Crystal record: RbNaBr2 (P4/nmm)

This crystal was built from RbLiBr2 (P4/nmm) by replacing Li by Na.

Our DFT code relaxed the cell in HSE06, with our DFT code's soft PAW datasets, plane waves to 420 eV, Gaussian smearing of 0.02 eV. A copy was also relaxed with r2SCAN (our DFT code) and the machine-learned potential PET-MAD-S 1.6.

Computing times, on virtual CPUs of a shared AMD EPYC server
Method | k-points | One run
HSE06 (our DFT code) | 5×5×3 | 96 s on 2 CPUs
r2SCAN (our DFT code) | 5×5×3 | 31 s on 1 CPU
rSCAN (Quantum ESPRESSO) | 5×5×3 | not given
DD-RSH-CAM (VASP) | 3×3×2 | not given
HSE06+BSE (VASP) | 5×5×3 | not given
PET-MAD-S 1.6 | n/a | under 1 s on 1 CPU
One run is the wall time to compute the 8-atom cell from scratch, at fixed geometry with those k-points, plus any analysis of its bands, orbitals and charges, which differs between methods. One run of DD-RSH-CAM (VASP) leaves out the run for its permittivity. The time of a method with +BSE in its name includes its semilocal bands and screening, but not the run whose gap it borrows.

A machine-learned potential finds that this structure, once disturbed, distorts and gains at least 36 meV per atom. The formation energy's elemental references include the Br2 molecule.

The crystal is tetragonal (P4/nmm). Its primitive cell in JSON:
{"lattice_angstrom": [[5.3846, 0.0, 0.0], [0.0, 5.3846, 0.0], [0.0, 0.0, 10.4193]], "species": ["Na", "Na", "Br", "Br", "Br", "Br", "Rb", "Rb"], "fractional": [[0.5, 0.0, 0.9104], [0.0, 0.5, 0.0896], [0.0, 0.0, 0.0], [0.5, 0.5, 0.0], [0.5, 0.0, 0.6432], [0.0, 0.5, 0.3568], [0.5, 0.0, 0.3192], [0.0, 0.5, 0.6808]]}

Band gap (eV): HSE06 gives 4.70, r2SCAN gives 4.40
Formation energy (eV/atom): HSE06 gives −1.773, r2SCAN gives −1.914, PET-MAD-S 1.6 gives −1.925
Volume per atom (Å³): HSE06 gives 37.76, r2SCAN gives 36.62, PET-MAD-S 1.6 gives 36.45
Harmonic-mean electron mass (m_e): r2SCAN gives 0.389

In HSE06 the gap is indirect. The hybrid DD-RSH-CAM in the program VASP disagrees on the band gap, giving 6.95 eV. Local-orbital LDA in the program SIESTA disagrees on the volume per atom, giving 32.86 Å³. Excitons were added by the Bethe-Salpeter equation (HSE06+BSE, in VASP), on PBEsol bands moved rigidly to the gap of HSE06. The equation's k-mesh and limited bands can put its refractive index 5% off, or 10% near the absorption edge. HSE06's gap is often 1 to 3 eV too narrow in a wide-gap crystal, and about 1 eV in a thin film, which puts the excitons too low by as much, and an index up to 15% too high. In HSE06+BSE, the mean refractive index at 589 nm is 1.79.

At 0 K, HSE06 finds no imaginary vibration at the zone centre, though PBEsol in the program VASP finds it unstable against strain.